Relaxed structures: Mg2Pb3S4Se

Shear strain was applied to Mg2Pb3S4Se between [001] and [100]. The strain is the decrease of the right angle between them, in hundredths of a radian. Indices refer to the conventional cell of the ordered crystal (Imm2). Only the atoms relaxed in the strained cells.

Mg2Pb3S4Se (Imm2), +0.75% shear strain between [001] and [100], relaxed in PBEsol (VASP):
{"group": "Cm", "cell": {"a": 20.617, "b": 5.783, "c": 3.958, "beta": 100.64}, "sites": [["Mg", "2a", 0.1028, 0.5, 0.5967], ["Mg", "2a", 0.2899, 0.5, 0.7932], ["Pb", "2a", 0.0012, 0, 0.0023], ["Pb", "2a", 0.2013, 0, 0.2016], ["Pb", "2a", 0.4027, 0, 0.4001], ["S", "2a", 0.0213, 0.5, 0.0163], ["S", "2a", 0.0996, 0, 0.5998], ["S", "2a", 0.1988, 0.5, 0.2062], ["S", "2a", 0.3025, 0, 0.8016], ["Se", "2a", 0.3798, 0.5, 0.3822]]}

Mg2Pb3S4Se (Imm2), +1.5% shear strain between [001] and [100], relaxed in PBEsol (VASP):
{"group": "Cm", "cell": {"a": 20.588, "b": 5.783, "c": 3.958, "beta": 100.22}, "sites": [["Mg", "2a", 0.1024, 0.5, 0.588], ["Mg", "2a", 0.2898, 0.5, 0.7967], ["Pb", "2a", 0.0011, 0, 0.0031], ["Pb", "2a", 0.2013, 0, 0.2022], ["Pb", "2a", 0.4026, 0, 0.3964], ["S", "2a", 0.0214, 0.5, 0.0097], ["S", "2a", 0.0996, 0, 0.5999], ["S", "2a", 0.1993, 0.5, 0.2186], ["S", "2a", 0.3026, 0, 0.8007], ["Se", "2a", 0.3799, 0.5, 0.3845]]}

Mg2Pb3S4Se (Imm2), +2.25% shear strain between [001] and [100], relaxed in PBEsol (VASP):
{"group": "Cm", "cell": {"a": 20.56, "b": 5.783, "c": 3.958, "beta": 99.81}, "sites": [["Mg", "2a", 0.1015, 0.5, 0.5757], ["Mg", "2a", 0.2899, 0.5, 0.8022], ["Pb", "2a", 0.001, 0, 0.0031], ["Pb", "2a", 0.2012, 0, 0.203], ["Pb", "2a", 0.4023, 0, 0.3929], ["S", "2a", 0.0214, 0.5, 0.0013], ["S", "2a", 0.0995, 0, 0.5995], ["S", "2a", 0.2003, 0.5, 0.2342], ["S", "2a", 0.3027, 0, 0.8001], ["Se", "2a", 0.3802, 0.5, 0.3881]]}
